Relaxed structures: CoNi3Al4

In CoNi3Al4, one Ni atom in 12 (site 2 of 2) was replaced by Li or Au. All runs used one cell of 32 atoms, in which the atoms and the lattice relaxed.

CoNi3Al4 (Pmmm), relaxed in HSE03 (doubtful: the cells may be in different spin or electronic states, so their differences needn't come from the stated change):
{"group": "Pmmm", "cell": {"a": 2.814, "b": 4.056, "c": 8.145}, "sites": [["Al", "1b", 0.5, 0, 0], ["Al", "1d", 0.5, 0, 0.5], ["Al", "2t", 0.5, 0.5, 0.2486], ["Co", "1e", 0, 0.5, 0], ["Ni", "1g", 0, 0.5, 0.5], ["Ni", "2q", 0, 0, 0.244]]}

Li substituting for Ni (site 2 of 2) in CoNi3Al4 (Pmmm), 1 in 12, spin-polarized, relaxed in r2SCAN (doubtful: the cells may be in different spin or electronic states, so their differences needn't come from the stated change):
{"group": "Fmmm", "cell": {"a": 8.07, "b": 11.552, "c": 16.167}, "sites": [["Al", "16k", 0.25, 0.1246, 0.25], ["Al", "16m", 0, 0.1245, 0.1264], ["Al", "16m", 0, 0.1262, 0.3722], ["Al", "16o", 0.2457, 0.126, 0], ["Co", "8c", 0, 0.25, 0.25], ["Co", "8i", 0, 0, 0.25], ["Li", "4b", 0, 0, 0.5], ["Ni", "4a", 0, 0, 0], ["Ni", "8h", 0, 0.2468, 0.5], ["Ni", "16j", 0.25, 0.25, 0.1246], ["Ni", "16n", 0.2498, 0, 0.3752]]}

Li substituting for Ni (site 2 of 2) in CoNi3Al4 (Pmmm), 1 in 12, spin-polarized, relaxed in PBEsol:
{"group": "Fmmm", "cell": {"a": 8.085, "b": 11.422, "c": 16.205}, "sites": [["Al", "16k", 0.25, 0.125, 0.25], ["Al", "16m", 0, 0.1248, 0.1261], ["Al", "16m", 0, 0.1268, 0.3721], ["Al", "16o", 0.2456, 0.1264, 0], ["Co", "8c", 0, 0.25, 0.25], ["Co", "8i", 0, 0, 0.2496], ["Li", "4b", 0, 0, 0.5], ["Ni", "4a", 0, 0, 0], ["Ni", "8h", 0, 0.2469, 0.5], ["Ni", "16j", 0.25, 0.25, 0.126], ["Ni", "16n", 0.2488, 0, 0.3745]]}

Li substituting for Ni (site 2 of 2) in CoNi3Al4 (Pmmm), 1 in 12, spin-polarized, relaxed in HSE03 (doubtful):
{"group": "Fmmm", "cell": {"a": 8.075, "b": 11.724, "c": 16.17}, "sites": [["Al", "16k", 0.25, 0.1243, 0.25], ["Al", "16m", 0, 0.1246, 0.1261], ["Al", "16m", 0, 0.126, 0.3734], ["Al", "16o", 0.2467, 0.1263, 0], ["Co", "8c", 0, 0.25, 0.25], ["Co", "8i", 0, 0, 0.2511], ["Li", "4b", 0, 0, 0.5], ["Ni", "4a", 0, 0, 0], ["Ni", "8h", 0, 0.2478, 0.5], ["Ni", "16j", 0.25, 0.25, 0.1236], ["Ni", "16n", 0.2481, 0, 0.1229]]}

Li substituting for Ni (site 2 of 2) in CoNi3Al4 (Pmmm), 1 in 12, spin-polarized, relaxed in HSE06 (doubtful):
{"group": "Fmmm", "cell": {"a": 8.075, "b": 11.708, "c": 16.168}, "sites": [["Al", "16k", 0.25, 0.1243, 0.25], ["Al", "16m", 0, 0.1246, 0.1261], ["Al", "16m", 0, 0.1259, 0.3735], ["Al", "16o", 0.2468, 0.1261, 0], ["Co", "8c", 0, 0.25, 0.25], ["Co", "8i", 0, 0, 0.2511], ["Li", "4b", 0, 0, 0.5], ["Ni", "4a", 0, 0, 0], ["Ni", "8h", 0, 0.2481, 0.5], ["Ni", "16j", 0.25, 0.25, 0.1235], ["Ni", "16n", 0.2481, 0, 0.1229]]}

Au substituting for Ni (site 2 of 2) in CoNi3Al4 (Pmmm), 1 in 12, spin-polarized, relaxed in r2SCAN (doubtful: the cells may be in different spin or electronic states, so their differences needn't come from the stated change):
{"group": "Fmmm", "cell": {"a": 8.128, "b": 11.574, "c": 16.289}, "sites": [["Al", "16k", 0.25, 0.1248, 0.25], ["Al", "16m", 0, 0.1252, 0.1263], ["Al", "16m", 0, 0.1289, 0.3693], ["Al", "16o", 0.2385, 0.1296, 0], ["Au", "4b", 0, 0, 0.5], ["Co", "8c", 0, 0.25, 0.25], ["Co", "8i", 0, 0, 0.2499], ["Ni", "4a", 0, 0, 0], ["Ni", "8h", 0, 0.2456, 0.5], ["Ni", "16j", 0.25, 0.25, 0.1256], ["Ni", "16n", 0.248, 0, 0.1255]]}

Au substituting for Ni (site 2 of 2) in CoNi3Al4 (Pmmm), 1 in 12, spin-polarized, relaxed in PBEsol:
{"group": "Fmmm", "cell": {"a": 8.147, "b": 11.428, "c": 16.338}, "sites": [["Al", "16k", 0.25, 0.1247, 0.25], ["Al", "16m", 0, 0.1251, 0.1263], ["Al", "16m", 0, 0.1285, 0.369], ["Al", "16o", 0.2381, 0.1293, 0], ["Au", "4b", 0, 0, 0.5], ["Co", "8c", 0, 0.25, 0.25], ["Co", "8i", 0, 0, 0.2499], ["Ni", "4a", 0, 0, 0], ["Ni", "8h", 0, 0.2445, 0.5], ["Ni", "16j", 0.25, 0.25, 0.1264], ["Ni", "16n", 0.2479, 0, 0.1266]]}

Au substituting for Ni (site 2 of 2) in CoNi3Al4 (Pmmm), 1 in 12, spin-polarized, relaxed in HSE03 (doubtful):
{"group": "Fmmm", "cell": {"a": 8.139, "b": 11.737, "c": 16.291}, "sites": [["Al", "16k", 0.25, 0.1248, 0.25], ["Al", "16m", 0, 0.1252, 0.1249], ["Al", "16m", 0, 0.1296, 0.3705], ["Al", "16o", 0.2382, 0.1301, 0], ["Au", "4b", 0, 0, 0.5], ["Co", "8c", 0, 0.25, 0.25], ["Co", "8i", 0, 0, 0.2498], ["Ni", "4a", 0, 0, 0], ["Ni", "8h", 0, 0.2454, 0.5], ["Ni", "16j", 0.25, 0.25, 0.1254], ["Ni", "16n", 0.249, 0, 0.1245]]}

Au substituting for Ni (site 2 of 2) in CoNi3Al4 (Pmmm), 1 in 12, spin-polarized, relaxed in HSE06 (doubtful):
{"group": "Fmmm", "cell": {"a": 8.139, "b": 11.72, "c": 16.29}, "sites": [["Al", "16k", 0.25, 0.1248, 0.25], ["Al", "16m", 0, 0.1251, 0.1249], ["Al", "16m", 0, 0.1297, 0.3705], ["Al", "16o", 0.2382, 0.1301, 0], ["Au", "4b", 0, 0, 0.5], ["Co", "8c", 0, 0.25, 0.25], ["Co", "8i", 0, 0, 0.2498], ["Ni", "4a", 0, 0, 0], ["Ni", "8h", 0, 0.2454, 0.5], ["Ni", "16j", 0.25, 0.25, 0.1253], ["Ni", "16n", 0.2492, 0, 0.1245]]}
